Relaxed structures: TaNiTe2

Sheets with different numbers of (010) layers were taken from layered TaNiTe2, stacked as in the bulk. Each sheet stands free in vacuum, and its atoms and in-plane lattice relaxed.

TaNiTe2 (Pmna), relaxed in r2SCAN+D3(BJ):
{"group": "Pmna", "cell": {"a": 7.889, "b": 7.308, "c": 6.23}, "sites": [["Ni", "4h", 0, 0.1178, 0.1435], ["Ta", "4e", 0.2058, 0, 0.5], ["Te", "4g", 0.25, 0.3179, 0.25], ["Te", "4h", 0, 0.2231, 0.7491]]}

TaNiTe2 (Pmna), relaxed in rVV10:
{"group": "Pmna", "cell": {"a": 8.024, "b": 7.426, "c": 6.3}, "sites": [["Ni", "4h", 0, 0.1169, 0.1449], ["Ta", "4e", 0.2067, 0, 0.5], ["Te", "4g", 0.25, 0.3199, 0.25], ["Te", "4h", 0, 0.2263, 0.7462]]}

A sheet of TaNiTe2 (Pmna), 1 layer, relaxed in r2SCAN+D3(BJ):
16
Lattice="6.2137 0 0 0 7.8753 0 0 0 17.7513" pbc="T T F"
Te 4.66 1.969 6.545
Te 4.66 5.906 6.545
Te 1.567 0 7.221
Te 1.54 3.938 7.221
Ni 5.317 0 8.024
Ni 4.004 3.938 8.024
Ta 3.107 1.632 8.876
Ta 0 2.306 8.876
Ta 0 5.57 8.876
Ta 3.107 6.243 8.876
Ni 0.897 0 9.728
Ni 2.21 3.938 9.728
Te 4.647 0 10.53
Te 4.674 3.938 10.53
Te 1.553 1.969 11.206
Te 1.553 5.906 11.206

A sheet of TaNiTe2 (Pmna), 1 layer, relaxed in rVV10:
16
Lattice="6.272 0 0 0 7.993 0 0 0 17.7513" pbc="T T F"
Te 4.704 1.998 6.496
Te 4.704 5.995 6.496
Te 1.597 0 7.171
Te 1.539 3.997 7.171
Ni 5.359 0 8.015
Ni 4.049 3.997 8.015
Ta 3.136 1.658 8.876
Ta 0 2.339 8.876
Ta 0 5.654 8.876
Ta 3.136 6.335 8.876
Ni 0.913 0 9.736
Ni 2.223 3.997 9.736
Te 4.675 0 10.58
Te 4.733 3.997 10.58
Te 1.568 1.998 11.255
Te 1.568 5.995 11.255

A sheet of TaNiTe2 (Pmna), 1 layer, relaxed in r2SCAN+rVV10:
16
Lattice="6.2156 0 0 0 7.8679 0 0 0 17.7513" pbc="T T F"
Te 4.662 1.967 6.548
Te 4.662 5.901 6.548
Te 1.564 0 7.22
Te 1.543 3.934 7.22
Ni 5.318 0 8.026
Ni 4.006 3.934 8.026
Ta 3.108 1.627 8.876
Ta 0 2.307 8.876
Ta 0 5.561 8.876
Ta 3.108 6.241 8.876
Ni 0.898 0 9.725
Ni 2.21 3.934 9.725
Te 4.651 0 10.531
Te 4.672 3.934 10.531
Te 1.554 1.967 11.204
Te 1.554 5.901 11.204

A sheet of TaNiTe2 (Pmna), 2 layers, relaxed in r2SCAN+D3(BJ):
32
Lattice="6.226 0 0 0 7.882 0 0 0 25.1779" pbc="T T F"
Te 4.669 1.97 6.605
Te 4.669 5.911 6.605
Te 1.571 0 7.279
Te 1.542 3.941 7.279
Ni 5.336 0 8.077
Ni 4.003 3.941 8.077
Ta 3.112 1.626 8.932
Ta 0.001 2.315 8.932
Ta 0.001 5.567 8.932
Ta 3.112 6.256 8.932
Ni 0.901 0 9.79
Ni 2.212 3.941 9.79
Te 4.665 0 10.563
Te 4.674 3.941 10.563
Te 1.556 1.97 11.257
Te 1.556 5.911 11.257
Te 4.669 1.97 13.921
Te 4.669 5.911 13.921
Te 1.561 0 14.615
Te 1.552 3.941 14.615
Ni 5.325 0 15.388
Ni 4.014 3.941 15.388
Ta 3.114 1.626 16.246
Ta 6.225 2.315 16.246
Ta 6.225 5.567 16.246
Ta 3.114 6.256 16.246
Ni 0.89 0 17.101
Ni 2.223 3.941 17.101
Te 4.655 0 17.899
Te 4.684 3.941 17.899
Te 1.556 1.97 18.573
Te 1.556 5.911 18.573

A sheet of TaNiTe2 (Pmna), 2 layers, relaxed in rVV10:
32
Lattice="6.2927 0 0 0 8.0078 0 0 0 25.1779" pbc="T T F"
Te 4.72 2.002 6.502
Te 4.72 6.006 6.502
Te 1.602 0 7.176
Te 1.544 4.004 7.176
Ni 5.383 0 8.014
Ni 4.056 4.004 8.014
Ta 3.145 1.655 8.875
Ta 0.002 2.349 8.875
Ta 0.002 5.659 8.875
Ta 3.145 6.352 8.875
Ni 0.919 0 9.741
Ni 2.227 4.004 9.741
Te 4.698 0 10.556
Te 4.741 4.004 10.556
Te 1.573 2.002 11.254
Te 1.573 6.006 11.254
Te 4.72 2.002 13.924
Te 4.72 6.006 13.924
Te 1.595 0 14.622
Te 1.552 4.004 14.622
Ni 5.373 0 15.437
Ni 4.066 4.004 15.437
Ta 3.148 1.655 16.303
Ta 6.291 2.349 16.303
Ta 6.291 5.659 16.303
Ta 3.148 6.352 16.303
Ni 0.909 0 17.164
Ni 2.237 4.004 17.164
Te 4.69 0 18.002
Te 4.749 4.004 18.002
Te 1.573 2.002 18.676
Te 1.573 6.006 18.676

A sheet of TaNiTe2 (Pmna), 2 layers, relaxed in r2SCAN+rVV10:
32
Lattice="6.2298 0 0 0 7.8794 0 0 0 25.1779" pbc="T T F"
Te 4.672 1.97 6.582
Te 4.672 5.91 6.582
Te 1.569 0 7.253
Te 1.545 3.94 7.253
Ni 5.338 0 8.054
Ni 4.007 3.94 8.054
Ta 3.114 1.624 8.906
Ta 0.001 2.316 8.906
Ta 0.001 5.563 8.906
Ta 3.114 6.256 8.906
Ni 0.902 0 9.761
Ni 2.213 3.94 9.761
Te 4.669 0 10.541
Te 4.675 3.94 10.541
Te 1.557 1.97 11.234
Te 1.557 5.91 11.234
Te 4.672 1.97 13.944
Te 4.672 5.91 13.944
Te 1.561 0 14.637
Te 1.554 3.94 14.637
Ni 5.328 0 15.417
Ni 4.017 3.94 15.417
Ta 3.116 1.624 16.272
Ta 6.229 2.316 16.272
Ta 6.229 5.563 16.272
Ta 3.116 6.256 16.272
Ni 0.892 0 17.124
Ni 2.223 3.94 17.124
Te 4.66 0 17.925
Te 4.684 3.94 17.925
Te 1.557 1.97 18.596
Te 1.557 5.91 18.596
